Relaxed structures: ZnGa2GeO6

In ZnGa2GeO6, every Ge atom was replaced by Si or Sn. Each began in the structure of ZnGa2GeO6, and the atoms and the lattice relaxed within its symmetry.

ZnGa2GeO6 (P-3m1), relaxed in rVV10 (VASP):
{"group": "P-3m1", "cell": {"a": 3.098, "c": 13.974}, "sites": [["Ga", "2d", "1/3", "2/3", 0.2887], ["Ge", "1a", 0, 0, 0], ["O", "2c", 0, 0, 0.24], ["O", "2d", "1/3", "2/3", 0.0663], ["O", "2d", "1/3", "2/3", 0.419], ["Zn", "1b", 0, 0, 0.5]]}

ZnGa2GeO6 (P-3m1), relaxed in PBEsol+U+D3(BJ) (our DFT code):
{"group": "P-3m1", "cell": {"a": 3.012, "c": 13.835}, "sites": [["Ga", "2d", "1/3", "2/3", 0.2903], ["Ge", "1a", 0, 0, 0], ["O", "2c", 0, 0, 0.2401], ["O", "2d", "1/3", "2/3", 0.0658], ["O", "2d", "1/3", "2/3", 0.4188], ["Zn", "1b", 0, 0, 0.5]]}

ZnGa2GeO6 (P-3m1), relaxed in r2SCAN+D3(BJ)-ATM (our DFT code):
{"group": "P-3m1", "cell": {"a": 3.014, "c": 14.021}, "sites": [["Ga", "2d", "1/3", "2/3", 0.2927], ["Ge", "1a", 0, 0, 0], ["O", "2c", 0, 0, 0.2441], ["O", "2d", "1/3", "2/3", 0.0642], ["O", "2d", "1/3", "2/3", 0.4193], ["Zn", "1b", 0, 0, 0.5]]}

ZnGa2SiO6 (P-3m1), relaxed in r2SCAN+D3(BJ) (our DFT code):
{"group": "P-3m1", "cell": {"a": 2.939, "c": 14.101}, "sites": [["Ga", "2d", "1/3", "2/3", 0.2921], ["O", "2c", 0, 0, 0.2404], ["O", "2d", "1/3", "2/3", 0.0585], ["O", "2d", "1/3", "2/3", 0.4177], ["Si", "1a", 0, 0, 0], ["Zn", "1b", 0, 0, 0.5]]}

ZnGa2SiO6 (P-3m1), relaxed in rVV10 (VASP):
{"group": "P-3m1", "cell": {"a": 3.012, "c": 14.173}, "sites": [["Ga", "2d", "1/3", "2/3", 0.2896], ["O", "2c", 0, 0, 0.2369], ["O", "2d", "1/3", "2/3", 0.0589], ["O", "2d", "1/3", "2/3", 0.4175], ["Si", "1a", 0, 0, 0], ["Zn", "1b", 0, 0, 0.5]]}

ZnGa2SiO6 (P-3m1), relaxed in PBEsol+U+D3(BJ) (our DFT code):
{"group": "P-3m1", "cell": {"a": 2.937, "c": 13.999}, "sites": [["Ga", "2d", "1/3", "2/3", 0.2907], ["O", "2c", 0, 0, 0.2373], ["O", "2d", "1/3", "2/3", 0.0593], ["O", "2d", "1/3", "2/3", 0.4174], ["Si", "1a", 0, 0, 0], ["Zn", "1b", 0, 0, 0.5]]}

ZnGa2SiO6 (P-3m1), relaxed in r2SCAN+D3(BJ)-ATM (our DFT code):
{"group": "P-3m1", "cell": {"a": 2.941, "c": 14.175}, "sites": [["Ga", "2d", "1/3", "2/3", 0.2931], ["O", "2c", 0, 0, 0.2417], ["O", "2d", "1/3", "2/3", 0.0583], ["O", "2d", "1/3", "2/3", 0.4181], ["Si", "1a", 0, 0, 0], ["Zn", "1b", 0, 0, 0.5]]}

ZnGa2SnO6 (P-3m1), relaxed in rVV10 (VASP):
{"group": "P-3m1", "cell": {"a": 3.223, "c": 13.582}, "sites": [["Ga", "2d", "1/3", "2/3", 0.2858], ["O", "2c", 0, 0, 0.2413], ["O", "2d", "1/3", "2/3", 0.0753], ["O", "2d", "1/3", "2/3", 0.4202], ["Sn", "1a", 0, 0, 0], ["Zn", "1b", 0, 0, 0.5]]}

ZnGa2SnO6 (P-3m1), relaxed in PBEsol+U+D3(BJ) (our DFT code):
{"group": "P-3m1", "cell": {"a": 3.142, "c": 13.362}, "sites": [["Ga", "2d", "1/3", "2/3", 0.2866], ["O", "2c", 0, 0, 0.2411], ["O", "2d", "1/3", "2/3", 0.0758], ["O", "2d", "1/3", "2/3", 0.4199], ["Sn", "1a", 0, 0, 0], ["Zn", "1b", 0, 0, 0.5]]}

ZnGa2SnO6 (P-3m1), relaxed in r2SCAN+D3(BJ)-ATM (our DFT code):
{"group": "P-3m1", "cell": {"a": 3.142, "c": 13.612}, "sites": [["Ga", "2d", "1/3", "2/3", 0.2899], ["O", "2c", 0, 0, 0.2456], ["O", "2d", "1/3", "2/3", 0.0736], ["O", "2d", "1/3", "2/3", 0.4206], ["Sn", "1a", 0, 0, 0], ["Zn", "1b", 0, 0, 0.5]]}

ZnGa2SiO6 (P-3m1), held on the lattice of ZnGa2GeO6, relaxed in r2SCAN+D3(BJ) (our DFT code):
{"group": "P-3m1", "cell": {"a": 3.012, "c": 13.952}, "sites": [["Ga", "2d", "1/3", "2/3", 0.2915], ["O", "2c", 0, 0, 0.2425], ["O", "2d", "1/3", "2/3", 0.0578], ["O", "2d", "1/3", "2/3", 0.4188], ["Si", "1a", 0, 0, 0], ["Zn", "1b", 0, 0, 0.5]]}

ZnGa2SiO6 (P-3m1), held on the lattice of ZnGa2GeO6, relaxed in rVV10 (VASP):
{"group": "P-3m1", "cell": {"a": 3.097, "c": 13.975}, "sites": [["Ga", "2d", "1/3", "2/3", 0.2883], ["O", "2c", 0, 0, 0.2388], ["O", "2d", "1/3", "2/3", 0.0583], ["O", "2d", "1/3", "2/3", 0.4186], ["Si", "1a", 0, 0, 0], ["Zn", "1b", 0, 0, 0.5]]}

ZnGa2SiO6 (P-3m1), held on the lattice of ZnGa2GeO6, relaxed in PBEsol+U+D3(BJ) (our DFT code):
{"group": "P-3m1", "cell": {"a": 3.012, "c": 13.828}, "sites": [["Ga", "2d", "1/3", "2/3", 0.2898], ["O", "2c", 0, 0, 0.2393], ["O", "2d", "1/3", "2/3", 0.0585], ["O", "2d", "1/3", "2/3", 0.4184], ["Si", "1a", 0, 0, 0], ["Zn", "1b", 0, 0, 0.5]]}

ZnGa2SiO6 (P-3m1), held on the lattice of ZnGa2GeO6, relaxed in r2SCAN+D3(BJ)-ATM (our DFT code):
{"group": "P-3m1", "cell": {"a": 3.014, "c": 14.02}, "sites": [["Ga", "2d", "1/3", "2/3", 0.2924], ["O", "2c", 0, 0, 0.2436], ["O", "2d", "1/3", "2/3", 0.0575], ["O", "2d", "1/3", "2/3", 0.4191], ["Si", "1a", 0, 0, 0], ["Zn", "1b", 0, 0, 0.5]]}
